Relaxed structures from a DFT study of Cl on S's site in MoS2 (P63/mmc)

They can include metastable forms and reference structures, such as a clean host or a free molecule. Learned potentials proposed many of the starting structures, and made any amorphous part.

A periodic cell (ClMo18S35, charge +1), relaxed in r2SCAN+rVV10:
54
Lattice="9.5196 0 0 4.7598 8.2442 0 0 0 12.4361" pbc="T T T"
S 1.59 0.914 1.556
S 4.763 0.914 1.558
S 7.935 0.914 1.557
S 3.176 3.663 1.557
S 6.349 3.663 1.557
S 9.523 3.663 1.557
S 4.762 6.41 1.557
S 7.937 6.41 1.558
S 11.108 6.411 1.558
Mo 3.171 1.826 3.109
Mo 6.344 1.826 3.11
Mo 9.518 1.826 3.107
Mo 4.758 4.574 3.11
Mo 7.93 4.574 3.109
Mo 11.105 4.574 3.11
Mo 6.344 7.321 3.109
Mo 9.517 7.322 3.111
Mo 12.691 7.321 3.11
S 1.59 0.913 4.659
S 4.763 0.915 4.662
S 7.936 0.914 4.659
S 3.176 3.662 4.662
S 6.35 3.662 4.662
S 9.522 3.662 4.66
S 4.763 6.41 4.661
S 7.935 6.41 4.662
S 11.11 6.41 4.662
Cl 9.52 1.827 7.715
S 3.181 1.829 7.773
S 6.336 1.829 7.774
S 4.76 4.577 7.784
S 7.926 4.586 7.767
S 11.11 4.584 7.771
S 6.351 7.315 7.768
S 9.518 7.325 7.763
S 12.688 7.314 7.771
Mo 1.607 0.905 9.318
Mo 4.763 0.915 9.32
Mo 7.919 0.904 9.318
Mo 3.169 3.66 9.335
Mo 6.361 3.66 9.332
Mo 9.522 3.685 9.318
Mo 4.766 6.424 9.332
Mo 7.939 6.414 9.321
Mo 11.108 6.412 9.319
S 9.517 1.827 10.846
S 3.166 1.816 10.884
S 6.35 1.815 10.882
S 4.761 4.578 10.883
S 7.948 4.581 10.883
S 11.091 4.577 10.883
S 6.359 7.334 10.883
S 9.52 7.324 10.88
S 12.682 7.333 10.882

A periodic cell (ClMo18S35, charge -1), relaxed in r2SCAN+rVV10:
54
Lattice="9.5196 0 0 4.7598 8.2442 0 0 0 12.4361" pbc="T T T"
S 1.592 0.91 1.556
S 4.764 0.91 1.557
S 7.939 0.913 1.552
S 3.182 3.663 1.554
S 6.358 3.659 1.557
S 9.526 3.661 1.557
S 4.766 6.403 1.559
S 7.939 6.407 1.559
S 11.116 6.407 1.555
Mo 3.172 1.829 3.11
Mo 6.349 1.824 3.11
Mo 9.518 1.824 3.111
Mo 4.764 4.566 3.114
Mo 7.937 4.572 3.113
Mo 11.112 4.573 3.11
Mo 6.347 7.317 3.112
Mo 9.524 7.315 3.112
Mo 12.695 7.324 3.108
S 1.595 0.911 4.663
S 4.763 0.911 4.665
S 7.936 0.913 4.664
S 3.178 3.658 4.669
S 6.357 3.655 4.671
S 9.528 3.662 4.665
S 4.764 6.407 4.668
S 7.94 6.408 4.666
S 11.117 6.409 4.667
Cl 9.293 1.971 7.469
S 3.135 1.792 7.831
S 6.312 1.824 7.784
S 4.773 4.568 7.807
S 7.919 4.593 7.772
S 11.155 4.566 7.779
S 9.522 7.317 7.797
S 12.733 7.302 7.785
S 6.369 7.363 7.834
Mo 7.949 0.933 9.285
Mo 6.369 3.65 9.343
Mo 9.527 3.651 9.284
Mo 11.132 6.408 9.322
Mo 4.776 0.903 9.357
Mo 3.206 3.636 9.357
Mo 4.81 6.403 9.362
Mo 7.958 6.391 9.365
Mo 1.662 0.863 9.494
S 9.522 1.825 10.845
S 6.394 1.804 10.888
S 7.984 4.54 10.886
S 4.785 4.56 10.909
S 11.105 4.561 10.869
S 9.559 7.299 10.898
S 12.711 7.34 10.871
S 3.228 1.82 10.956
S 6.397 7.272 10.953

A periodic cell (ClMo18S35, charge -1, atomic moments summing to 1.8 μB), relaxed in r2SCAN+rVV10:
54
Lattice="9.5196 0 0 4.7598 8.2442 0 0 0 12.4361" pbc="T T T"
S 1.59 0.914 1.548
S 4.762 0.913 1.549
S 7.936 0.916 1.545
S 3.175 3.664 1.551
S 6.35 3.663 1.552
S 9.522 3.664 1.55
S 4.762 6.41 1.553
S 7.936 6.412 1.552
S 11.111 6.411 1.551
Mo 3.172 1.831 3.103
Mo 6.348 1.827 3.104
Mo 9.518 1.825 3.104
Mo 4.759 4.571 3.108
Mo 7.932 4.577 3.106
Mo 11.108 4.576 3.106
Mo 6.347 7.324 3.106
Mo 9.52 7.322 3.107
Mo 12.692 7.33 3.104
S 1.593 0.914 4.657
S 4.761 0.915 4.662
S 7.934 0.917 4.66
S 3.173 3.662 4.663
S 6.353 3.659 4.663
S 9.522 3.663 4.66
S 4.762 6.411 4.662
S 7.935 6.411 4.662
S 11.112 6.411 4.664
Cl 9.479 1.762 7.55
S 3.172 1.826 7.783
S 6.336 1.828 7.772
S 4.763 4.581 7.777
S 7.93 4.58 7.778
S 11.101 4.571 7.791
S 6.353 7.314 7.772
S 9.51 7.315 7.785
S 12.684 7.308 7.771
Mo 4.764 0.913 9.324
Mo 7.915 0.896 9.313
Mo 3.191 3.669 9.326
Mo 6.35 3.667 9.329
Mo 4.764 6.415 9.329
Mo 7.924 6.405 9.345
Mo 11.113 6.413 9.331
Mo 1.631 0.877 9.358
Mo 9.506 3.741 9.389
S 9.523 1.837 10.835
S 3.185 1.83 10.89
S 6.357 1.821 10.879
S 4.764 4.58 10.887
S 7.91 4.594 10.913
S 11.129 4.591 10.901
S 6.35 7.319 10.901
S 9.52 7.327 10.886
S 12.693 7.337 10.884

A periodic cell (ClMo18S35, atomic moments summing to 0.9 μB), relaxed in r2SCAN+rVV10:
54
Lattice="9.5196 0 0 4.7598 8.2442 0 0 0 12.4361" pbc="T T T"
S 1.591 0.913 1.559
S 4.764 0.913 1.56
S 7.937 0.913 1.559
S 3.178 3.663 1.56
S 6.351 3.662 1.561
S 9.524 3.662 1.561
S 4.764 6.408 1.561
S 7.938 6.409 1.561
S 11.111 6.409 1.56
Mo 3.172 1.826 3.112
Mo 6.346 1.825 3.113
Mo 9.519 1.824 3.113
Mo 4.76 4.571 3.115
Mo 7.932 4.573 3.114
Mo 11.107 4.574 3.113
Mo 6.346 7.32 3.113
Mo 9.52 7.32 3.114
Mo 12.693 7.321 3.113
S 1.593 0.912 4.664
S 4.763 0.913 4.667
S 7.936 0.912 4.664
S 3.177 3.66 4.667
S 6.351 3.66 4.668
S 9.525 3.662 4.665
S 4.764 6.409 4.668
S 7.937 6.409 4.667
S 11.111 6.409 4.667
Cl 9.435 1.889 7.622
S 3.174 1.806 7.809
S 6.338 1.819 7.784
S 4.779 4.564 7.794
S 7.93 4.584 7.772
S 11.138 4.577 7.781
S 6.37 7.321 7.798
S 9.526 7.317 7.789
S 12.711 7.306 7.784
Mo 4.781 0.907 9.344
Mo 7.934 0.909 9.315
Mo 6.376 3.649 9.342
Mo 3.197 3.653 9.343
Mo 9.531 3.68 9.313
Mo 4.791 6.405 9.342
Mo 7.954 6.393 9.349
Mo 11.126 6.406 9.327
Mo 1.653 0.867 9.41
S 9.538 1.82 10.847
S 3.209 1.823 10.92
S 6.379 1.806 10.895
S 4.781 4.566 10.895
S 7.969 4.557 10.894
S 11.111 4.567 10.881
S 6.379 7.286 10.922
S 9.543 7.308 10.896
S 12.706 7.328 10.88

A periodic cell (ClMo38S75, charge +1), relaxed in r2SCAN+rVV10:
114
Lattice="-11.1062 -8.2442 0 1.5866 -13.7404 0 -3.1732 -5.4962 12.4361" pbc="T T T"
S -7.933 -21.07 1.551
S -9.52 -18.32 1.551
S -6.346 -18.321 1.551
S -7.933 -15.572 1.551
S -4.761 -15.573 1.552
S -1.588 -15.574 1.552
S -9.52 -12.825 1.552
S -6.347 -12.825 1.552
S -3.175 -12.825 1.552
S -0.001 -12.826 1.551
S -11.107 -10.078 1.552
S -7.933 -10.077 1.552
S -4.761 -10.077 1.553
S -1.588 -10.076 1.552
S -6.346 -7.329 1.552
S -3.174 -7.329 1.553
S -0.001 -7.329 1.552
S -4.76 -4.581 1.553
S -1.587 -4.581 1.552
Mo -9.52 -20.153 3.104
Mo -6.347 -20.153 3.106
Mo -7.933 -17.405 3.106
Mo -4.76 -17.405 3.107
Mo -9.52 -14.658 3.107
Mo -6.347 -14.657 3.107
Mo -3.174 -14.657 3.107
Mo -0.001 -14.658 3.106
Mo -11.107 -11.909 3.107
Mo -7.934 -11.909 3.107
Mo -4.761 -11.909 3.107
Mo -1.588 -11.909 3.106
Mo -9.52 -9.162 3.107
Mo -6.347 -9.161 3.108
Mo -3.174 -9.161 3.108
Mo -0.001 -9.161 3.107
Mo -4.761 -6.413 3.108
Mo -1.587 -6.413 3.108
Mo -3.174 -3.665 3.107
S -7.933 -21.069 4.66
S -9.52 -18.321 4.659
S -6.347 -18.321 4.662
S -3.174 -18.321 4.663
S -11.107 -15.573 4.662
S -7.933 -15.573 4.662
S -4.76 -15.573 4.662
S -1.587 -15.573 4.662
S -9.52 -12.825 4.662
S -6.347 -12.825 4.662
S -3.174 -12.825 4.662
S -0.001 -12.825 4.659
S -11.107 -10.077 4.662
S -7.934 -10.077 4.662
S -4.761 -10.077 4.662
S -1.587 -10.077 4.662
S -6.347 -7.328 4.663
S -3.174 -7.329 4.663
S -1.587 -4.581 4.663
Cl -9.519 -20.152 7.69
S -11.117 -22.912 7.77
S -6.331 -20.156 7.77
S -11.111 -17.388 7.769
S -7.929 -17.39 7.769
S -4.766 -17.41 7.775
S -1.592 -17.409 7.774
S -6.346 -14.652 7.773
S -3.182 -14.663 7.771
S -12.694 -14.647 7.774
S -9.521 -14.644 7.77
S -11.108 -11.898 7.776
S -7.93 -11.91 7.773
S -4.763 -11.91 7.773
S -1.601 -11.911 7.77
S -9.509 -9.171 7.769
S -6.335 -9.165 7.771
S -3.164 -9.163 7.776
S -4.752 -6.415 7.774
Mo -9.52 -23.802 9.33
Mo -11.127 -21.08 9.316
Mo -7.912 -21.081 9.316
Mo -12.68 -18.326 9.33
Mo -9.52 -18.295 9.316
Mo -6.356 -18.326 9.329
Mo -3.176 -18.324 9.332
Mo -11.106 -15.563 9.326
Mo -7.934 -15.565 9.325
Mo -4.766 -15.575 9.33
Mo -1.594 -15.576 9.326
Mo -12.694 -12.818 9.332
Mo -9.519 -12.816 9.33
Mo -6.346 -12.824 9.331
Mo -3.178 -12.828 9.325
Mo -7.926 -10.078 9.325
Mo -4.753 -10.079 9.33
Mo -6.339 -7.332 9.325
Mo -3.167 -7.329 9.332
S -9.519 -20.152 10.838
S -11.118 -22.889 10.882
S -7.921 -22.889 10.882
S -12.688 -20.167 10.882
S -6.35 -20.167 10.881
S -11.091 -17.399 10.882
S -7.948 -17.4 10.882
S -4.768 -17.41 10.885
S -1.591 -17.404 10.887
S -12.69 -14.651 10.887
S -6.35 -14.656 10.886
S -3.179 -14.66 10.885
S -9.52 -14.649 10.884
S -11.107 -11.896 10.885
S -7.931 -11.905 10.887
S -4.758 -11.911 10.887
S -6.34 -9.163 10.884
S -3.163 -9.165 10.885
S -4.757 -6.416 10.887

A periodic cell (ClMo38S75, charge -1, atomic moments summing to 1.7 μB), relaxed in r2SCAN+rVV10:
114
Lattice="-11.1062 -8.2442 0 1.5866 -13.7404 0 -3.1732 -5.4962 12.4361" pbc="T T T"
S -0.001 -12.825 1.548
S -7.933 -21.069 1.55
S -9.521 -18.32 1.55
S -6.347 -18.319 1.552
S -7.933 -15.572 1.552
S -4.762 -15.572 1.552
S -1.588 -15.574 1.552
S -9.52 -12.825 1.554
S -6.347 -12.825 1.552
S -3.175 -12.825 1.553
S -11.107 -10.077 1.553
S -7.933 -10.076 1.553
S -4.761 -10.075 1.553
S -1.588 -10.076 1.552
S -6.346 -7.328 1.554
S -3.174 -7.328 1.554
S -0.001 -7.328 1.553
S -4.76 -4.58 1.554
S -1.587 -4.58 1.554
Mo -9.521 -20.154 3.105
Mo -6.347 -20.152 3.107
Mo -7.933 -17.405 3.108
Mo -4.761 -17.404 3.109
Mo -9.52 -14.657 3.11
Mo -6.347 -14.657 3.11
Mo -3.175 -14.657 3.108
Mo -0.002 -14.656 3.106
Mo -11.107 -11.909 3.11
Mo -7.934 -11.909 3.109
Mo -4.761 -11.908 3.109
Mo -1.587 -11.909 3.106
Mo -9.52 -9.161 3.108
Mo -6.347 -9.161 3.11
Mo -3.174 -9.16 3.11
Mo -0.001 -9.161 3.108
Mo -4.76 -6.412 3.11
Mo -1.587 -6.412 3.11
Mo -3.174 -3.665 3.11
S -7.933 -21.069 4.661
S -9.521 -18.321 4.662
S -6.348 -18.32 4.666
S -3.174 -18.32 4.666
S -11.107 -15.573 4.666
S -7.934 -15.573 4.666
S -4.76 -15.572 4.666
S -1.587 -15.572 4.665
S -9.52 -12.825 4.666
S -6.347 -12.824 4.665
S -3.174 -12.825 4.664
S -0.003 -12.825 4.66
S -11.107 -10.075 4.665
S -7.934 -10.076 4.666
S -4.76 -10.077 4.666
S -1.586 -10.078 4.665
S -6.348 -7.327 4.666
S -3.173 -7.328 4.666
S -1.587 -4.58 4.666
Cl -9.568 -20.223 7.545
S -11.119 -22.921 7.769
S -6.341 -20.154 7.775
S -11.104 -17.399 7.787
S -7.939 -17.403 7.786
S -4.761 -17.407 7.78
S -1.589 -17.411 7.777
S -12.697 -14.658 7.779
S -9.524 -14.66 7.788
S -6.348 -14.659 7.78
S -3.18 -14.662 7.772
S -11.107 -11.911 7.78
S -7.936 -11.916 7.78
S -4.767 -11.91 7.778
S -1.607 -11.906 7.766
S -9.509 -9.17 7.781
S -6.35 -9.165 7.78
S -3.176 -9.162 7.779
S -4.76 -6.414 7.778
Mo -9.523 -23.817 9.331
Mo -11.145 -21.088 9.313
Mo -12.696 -18.323 9.331
Mo -6.346 -18.322 9.332
Mo -3.173 -18.321 9.334
Mo -11.118 -15.571 9.342
Mo -7.93 -15.572 9.339
Mo -4.759 -15.574 9.334
Mo -1.592 -15.575 9.328
Mo -12.694 -12.826 9.335
Mo -9.522 -12.827 9.338
Mo -6.348 -12.827 9.336
Mo -3.175 -12.828 9.326
Mo -7.936 -10.086 9.337
Mo -4.763 -10.076 9.333
Mo -6.347 -7.33 9.331
Mo -3.176 -7.33 9.335
Mo -7.887 -21.096 9.353
Mo -9.524 -18.257 9.383
S -9.522 -20.155 10.835
S -11.114 -22.895 10.882
S -7.93 -22.911 10.897
S -12.693 -20.162 10.883
S -6.336 -20.157 10.896
S -11.126 -17.392 10.911
S -7.918 -17.391 10.909
S -4.759 -17.407 10.887
S -1.589 -17.403 10.889
S -12.702 -14.653 10.894
S -9.523 -14.657 10.893
S -6.343 -14.656 10.892
S -3.174 -14.657 10.887
S -11.11 -11.906 10.889
S -7.933 -11.915 10.894
S -4.758 -11.912 10.887
S -6.348 -9.163 10.889
S -3.176 -9.165 10.887
S -4.762 -6.414 10.889

A periodic cell (ClMo38S75, atomic moments summing to 0.9 μB), relaxed in r2SCAN+rVV10:
114
Lattice="-11.1062 -8.2442 0 1.5866 -13.7404 0 -3.1732 -5.4962 12.4361" pbc="T T T"
S -7.933 -21.069 1.552
S -9.521 -18.319 1.55
S -6.347 -18.32 1.553
S -7.933 -15.571 1.552
S -4.762 -15.572 1.553
S -1.588 -15.574 1.553
S -9.521 -12.824 1.554
S -6.348 -12.824 1.554
S -3.177 -12.824 1.553
S -0.002 -12.825 1.55
S -11.107 -10.077 1.553
S -7.934 -10.076 1.554
S -4.762 -10.076 1.554
S -1.589 -10.075 1.552
S -6.347 -7.328 1.555
S -3.175 -7.328 1.555
S -0.002 -7.327 1.553
S -4.76 -4.58 1.555
S -1.588 -4.58 1.555
Mo -9.522 -20.152 3.105
Mo -6.348 -20.152 3.109
Mo -7.934 -17.404 3.107
Mo -4.761 -17.405 3.109
Mo -9.521 -14.656 3.109
Mo -6.348 -14.656 3.11
Mo -3.175 -14.657 3.108
Mo -0.002 -14.657 3.107
Mo -11.107 -11.908 3.11
Mo -7.934 -11.908 3.11
Mo -4.762 -11.908 3.11
Mo -1.589 -11.908 3.107
Mo -9.521 -9.16 3.109
Mo -6.348 -9.16 3.11
Mo -3.175 -9.16 3.109
Mo -0.002 -9.16 3.107
Mo -4.761 -6.412 3.111
Mo -1.588 -6.412 3.11
Mo -3.175 -3.665 3.111
S -7.934 -21.068 4.662
S -9.521 -18.318 4.659
S -6.348 -18.32 4.665
S -3.175 -18.32 4.666
S -11.107 -15.573 4.664
S -7.934 -15.572 4.664
S -4.761 -15.572 4.664
S -1.587 -15.572 4.664
S -9.521 -12.824 4.665
S -6.348 -12.824 4.665
S -3.174 -12.824 4.664
S -0.003 -12.825 4.659
S -11.108 -10.075 4.665
S -7.935 -10.076 4.666
S -4.761 -10.076 4.666
S -1.587 -10.077 4.663
S -6.348 -7.327 4.666
S -3.174 -7.329 4.665
S -1.588 -4.58 4.666
Cl -9.609 -20.1 7.591
S -11.098 -22.922 7.771
S -6.339 -20.174 7.797
S -11.109 -17.389 7.766
S -7.911 -17.401 7.77
S -4.749 -17.417 7.779
S -1.578 -17.416 7.777
S -12.685 -14.657 7.776
S -9.51 -14.655 7.772
S -6.333 -14.661 7.775
S -3.168 -14.667 7.77
S -11.094 -11.911 7.78
S -7.921 -11.915 7.78
S -4.756 -11.914 7.778
S -1.601 -11.914 7.767
S -9.499 -9.158 7.795
S -6.334 -9.168 7.792
S -3.161 -9.168 7.781
S -4.747 -6.422 7.782
Mo -9.508 -23.82 9.335
Mo -11.117 -21.079 9.304
Mo -12.673 -18.331 9.329
Mo -9.516 -18.304 9.304
Mo -6.338 -18.328 9.333
Mo -3.161 -18.329 9.336
Mo -11.097 -15.572 9.327
Mo -7.924 -15.576 9.324
Mo -4.748 -15.582 9.33
Mo -1.579 -15.579 9.325
Mo -12.68 -12.83 9.334
Mo -9.507 -12.829 9.335
Mo -6.336 -12.834 9.335
Mo -3.168 -12.834 9.328
Mo -7.919 -10.094 9.346
Mo -4.745 -10.086 9.338
Mo -6.324 -7.333 9.347
Mo -3.157 -7.335 9.336
Mo -7.864 -21.111 9.408
S -9.505 -20.16 10.837
S -11.103 -22.893 10.875
S -7.912 -22.937 10.92
S -12.674 -20.173 10.879
S -6.306 -20.153 10.919
S -11.08 -17.411 10.88
S -7.937 -17.412 10.875
S -4.75 -17.411 10.888
S -1.574 -17.406 10.887
S -12.678 -14.662 10.889
S -9.508 -14.664 10.886
S -6.337 -14.67 10.886
S -3.163 -14.665 10.885
S -11.096 -11.913 10.889
S -7.918 -11.927 10.896
S -4.747 -11.921 10.891
S -6.327 -9.172 10.898
S -3.152 -9.172 10.888
S -4.736 -6.418 10.896

A periodic cell (ClMo18S35, charge +1), relaxed in HSE06:
54
Lattice="9.5196 0 0 4.7598 8.2442 0 0 0 12.4361" pbc="T T T"
S 1.589 0.913 1.575
S 4.761 0.913 1.577
S 7.933 0.913 1.576
S 3.175 3.661 1.576
S 6.347 3.662 1.576
S 9.521 3.662 1.576
S 4.76 6.409 1.576
S 7.935 6.409 1.577
S 11.107 6.41 1.577
Mo 3.171 1.826 3.109
Mo 6.344 1.826 3.11
Mo 9.517 1.825 3.107
Mo 4.757 4.573 3.11
Mo 7.93 4.574 3.109
Mo 11.104 4.574 3.11
Mo 6.344 7.321 3.109
Mo 9.517 7.322 3.111
Mo 12.691 7.321 3.11
S 1.588 0.912 4.64
S 4.761 0.914 4.643
S 7.934 0.913 4.64
S 3.175 3.66 4.643
S 6.348 3.661 4.643
S 9.521 3.661 4.641
S 4.762 6.409 4.642
S 7.933 6.409 4.643
S 11.108 6.409 4.643
Cl 9.521 1.828 7.734
S 3.183 1.83 7.792
S 6.337 1.83 7.792
S 4.761 4.578 7.803
S 7.927 4.587 7.786
S 11.112 4.585 7.79
S 6.352 7.316 7.787
S 9.52 7.326 7.782
S 12.689 7.316 7.79
Mo 1.607 0.905 9.318
Mo 4.763 0.916 9.32
Mo 7.919 0.904 9.318
Mo 3.169 3.661 9.335
Mo 6.362 3.66 9.332
Mo 9.522 3.685 9.318
Mo 4.766 6.424 9.333
Mo 7.94 6.414 9.321
Mo 11.108 6.412 9.319
S 9.519 1.828 10.827
S 3.168 1.817 10.865
S 6.352 1.816 10.863
S 4.763 4.579 10.864
S 7.95 4.583 10.864
S 11.092 4.578 10.865
S 6.361 7.335 10.864
S 9.521 7.325 10.861
S 12.683 7.334 10.863

A periodic cell (ClMo18S35, net moment 1 μB), relaxed in HSE06:
54
Lattice="9.5196 0 0 4.7598 8.2442 0 0 0 12.4361" pbc="T T T"
S 1.589 0.912 1.578
S 4.763 0.911 1.579
S 7.936 0.911 1.579
S 3.176 3.661 1.58
S 6.349 3.66 1.58
S 9.523 3.661 1.579
S 4.763 6.408 1.58
S 7.937 6.408 1.58
S 11.109 6.408 1.579
Mo 3.172 1.824 3.113
Mo 6.346 1.824 3.112
Mo 9.519 1.825 3.112
Mo 4.759 4.572 3.114
Mo 7.932 4.573 3.113
Mo 11.107 4.573 3.113
Mo 6.346 7.32 3.113
Mo 9.519 7.32 3.114
Mo 12.692 7.319 3.113
S 1.59 0.911 4.645
S 4.763 0.912 4.647
S 7.935 0.91 4.644
S 3.176 3.659 4.648
S 6.349 3.659 4.647
S 9.524 3.662 4.644
S 4.763 6.408 4.648
S 7.936 6.408 4.648
S 11.11 6.408 4.648
Cl 9.434 1.892 7.634
S 3.175 1.811 7.834
S 6.341 1.82 7.804
S 4.784 4.562 7.806
S 7.933 4.587 7.796
S 11.138 4.58 7.798
S 6.363 7.319 7.82
S 9.524 7.322 7.81
S 12.71 7.305 7.8
Mo 4.784 0.912 9.348
Mo 7.937 0.902 9.314
Mo 6.377 3.65 9.341
Mo 3.196 3.671 9.339
Mo 9.536 3.684 9.314
Mo 4.775 6.394 9.338
Mo 7.95 6.394 9.349
Mo 11.124 6.407 9.327
Mo 1.667 0.856 9.424
S 9.546 1.818 10.827
S 3.22 1.838 10.904
S 6.386 1.808 10.875
S 4.785 4.564 10.878
S 7.972 4.557 10.873
S 11.113 4.571 10.861
S 6.369 7.271 10.909
S 9.541 7.312 10.874
S 12.705 7.328 10.86

A periodic cell (ClMo18S35, charge -1, net moment 2 μB), relaxed in HSE06:
54
Lattice="9.5196 0 0 4.7598 8.2442 0 0 0 12.4361" pbc="T T T"
S 1.589 0.914 1.569
S 4.762 0.913 1.57
S 7.935 0.914 1.568
S 3.175 3.664 1.571
S 6.348 3.663 1.572
S 9.522 3.663 1.57
S 4.762 6.41 1.571
S 7.936 6.411 1.571
S 11.108 6.411 1.571
Mo 3.171 1.828 3.104
Mo 6.346 1.827 3.103
Mo 9.518 1.826 3.103
Mo 4.758 4.574 3.107
Mo 7.931 4.576 3.105
Mo 11.106 4.575 3.105
Mo 6.346 7.322 3.105
Mo 9.518 7.323 3.106
Mo 12.691 7.323 3.104
S 1.591 0.913 4.636
S 4.762 0.915 4.64
S 7.933 0.914 4.635
S 3.174 3.661 4.641
S 6.35 3.66 4.64
S 9.522 3.662 4.638
S 4.762 6.411 4.641
S 7.935 6.41 4.64
S 11.109 6.41 4.641
Cl 9.471 1.758 7.567
S 3.175 1.829 7.805
S 6.332 1.831 7.791
S 4.766 4.581 7.79
S 7.931 4.582 7.808
S 11.105 4.575 7.813
S 6.353 7.313 7.801
S 9.509 7.316 7.813
S 12.685 7.306 7.794
Mo 4.766 0.917 9.326
Mo 7.904 0.897 9.314
Mo 3.199 3.676 9.323
Mo 6.341 3.666 9.327
Mo 4.761 6.403 9.328
Mo 7.922 6.407 9.349
Mo 11.116 6.416 9.333
Mo 1.648 0.877 9.366
Mo 9.517 3.75 9.392
S 9.526 1.836 10.815
S 3.193 1.838 10.871
S 6.355 1.823 10.858
S 4.766 4.579 10.869
S 7.902 4.591 10.892
S 11.139 4.595 10.882
S 6.341 7.309 10.882
S 9.519 7.327 10.864
S 12.697 7.335 10.861

A periodic cell (ClMo18S35, net moment 1 μB), relaxed in HSE06:
54
Lattice="9.5196 0 0 4.7598 8.2442 0 0 0 12.4361" pbc="T T T"
S 1.589 0.916 1.567
S 4.761 0.915 1.567
S 7.934 0.916 1.567
S 3.175 3.664 1.568
S 6.347 3.664 1.569
S 9.521 3.663 1.567
S 4.761 6.411 1.568
S 7.935 6.412 1.569
S 11.107 6.412 1.568
Mo 3.172 1.829 3.101
Mo 6.343 1.828 3.101
Mo 9.518 1.827 3.1
Mo 4.758 4.576 3.103
Mo 7.931 4.576 3.102
Mo 11.104 4.576 3.101
Mo 6.345 7.324 3.101
Mo 9.518 7.324 3.103
Mo 12.691 7.323 3.101
S 1.591 0.915 4.632
S 4.762 0.916 4.636
S 7.932 0.914 4.632
S 3.174 3.663 4.637
S 6.348 3.663 4.637
S 9.521 3.663 4.634
S 4.761 6.411 4.636
S 7.934 6.411 4.636
S 11.108 6.41 4.636
Cl 9.529 1.69 7.624
S 3.189 1.832 7.794
S 6.337 1.832 7.795
S 4.758 4.585 7.799
S 7.939 4.572 7.819
S 11.093 4.566 7.829
S 6.355 7.299 7.792
S 9.519 7.309 7.806
S 12.683 7.301 7.797
Mo 1.611 0.897 9.308
Mo 4.765 0.91 9.322
Mo 7.925 0.9 9.308
Mo 3.192 3.657 9.334
Mo 6.34 3.662 9.332
Mo 4.763 6.421 9.335
Mo 7.928 6.413 9.346
Mo 11.117 6.412 9.344
Mo 9.513 3.741 9.425
S 9.522 1.836 10.823
S 3.169 1.815 10.856
S 6.356 1.816 10.854
S 4.762 4.583 10.873
S 7.895 4.602 10.905
S 11.142 4.595 10.902
S 6.348 7.347 10.868
S 9.519 7.33 10.871
S 12.695 7.348 10.87

A periodic cell (ClMo18S35, charge -1), relaxed in HSE06:
54
Lattice="9.5196 0 0 4.7598 8.2442 0 0 0 12.4361" pbc="T T T"
S 1.591 0.91 1.575
S 4.765 0.909 1.576
S 7.939 0.91 1.575
S 3.181 3.66 1.576
S 6.353 3.659 1.577
S 9.526 3.66 1.576
S 4.765 6.404 1.578
S 7.939 6.405 1.578
S 11.113 6.406 1.574
Mo 3.174 1.823 3.11
Mo 6.349 1.823 3.109
Mo 9.521 1.823 3.11
Mo 4.762 4.569 3.113
Mo 7.935 4.572 3.112
Mo 11.112 4.573 3.109
Mo 6.349 7.318 3.111
Mo 9.522 7.318 3.112
Mo 12.695 7.318 3.109
S 1.593 0.91 4.644
S 4.764 0.91 4.646
S 7.935 0.908 4.639
S 3.178 3.656 4.648
S 6.354 3.655 4.647
S 9.528 3.663 4.64
S 4.765 6.406 4.648
S 7.939 6.407 4.647
S 11.114 6.407 4.646
Cl 9.282 1.983 7.474
S 6.309 1.827 7.804
S 4.776 4.566 7.823
S 7.915 4.603 7.794
S 11.154 4.567 7.799
S 9.521 7.322 7.818
S 12.733 7.302 7.803
S 3.135 1.792 7.856
S 6.367 7.366 7.859
Mo 7.949 0.934 9.281
Mo 6.369 3.651 9.343
Mo 9.521 3.656 9.281
Mo 11.13 6.41 9.321
Mo 4.781 0.906 9.362
Mo 3.208 3.645 9.354
Mo 4.803 6.394 9.359
Mo 7.958 6.393 9.367
Mo 1.681 0.849 9.52
S 9.533 1.823 10.827
S 11.106 4.562 10.844
S 12.713 7.341 10.845
S 3.248 1.836 10.941
S 6.402 1.807 10.87
S 7.984 4.54 10.865
S 4.787 4.56 10.891
S 6.387 7.247 10.943
S 9.559 7.3 10.881

A periodic cell (ClMo18S35, charge +1), relaxed in DD-RSH-CAM:
54
Lattice="9.5196 0 0 4.7598 8.2442 0 0 0 12.4361" pbc="T T T"
S 1.589 0.913 1.575
S 4.761 0.913 1.577
S 7.934 0.913 1.576
S 3.175 3.662 1.577
S 6.348 3.662 1.577
S 9.521 3.662 1.576
S 4.761 6.409 1.576
S 7.935 6.409 1.577
S 11.107 6.41 1.578
Mo 3.171 1.826 3.109
Mo 6.343 1.826 3.11
Mo 9.517 1.825 3.107
Mo 4.757 4.573 3.11
Mo 7.93 4.574 3.109
Mo 11.104 4.573 3.11
Mo 6.344 7.321 3.109
Mo 9.517 7.322 3.111
Mo 12.69 7.321 3.11
S 1.589 0.912 4.639
S 4.761 0.914 4.643
S 7.935 0.913 4.64
S 3.175 3.661 4.643
S 6.349 3.661 4.643
S 9.521 3.661 4.64
S 4.762 6.409 4.642
S 7.934 6.409 4.643
S 11.108 6.409 4.643
Cl 9.521 1.828 7.734
S 3.182 1.83 7.792
S 6.337 1.83 7.793
S 4.761 4.578 7.803
S 7.927 4.587 7.787
S 11.111 4.585 7.79
S 6.352 7.316 7.787
S 9.52 7.326 7.783
S 12.689 7.315 7.791
Mo 1.607 0.905 9.318
Mo 4.763 0.916 9.32
Mo 7.919 0.904 9.318
Mo 3.169 3.661 9.335
Mo 6.362 3.66 9.332
Mo 9.522 3.685 9.318
Mo 4.766 6.424 9.333
Mo 7.94 6.414 9.321
Mo 11.108 6.412 9.319
S 9.518 1.828 10.827
S 3.167 1.817 10.864
S 6.352 1.816 10.862
S 4.763 4.579 10.863
S 7.95 4.582 10.864
S 11.092 4.578 10.864
S 6.36 7.335 10.864
S 9.521 7.325 10.861
S 12.683 7.334 10.862
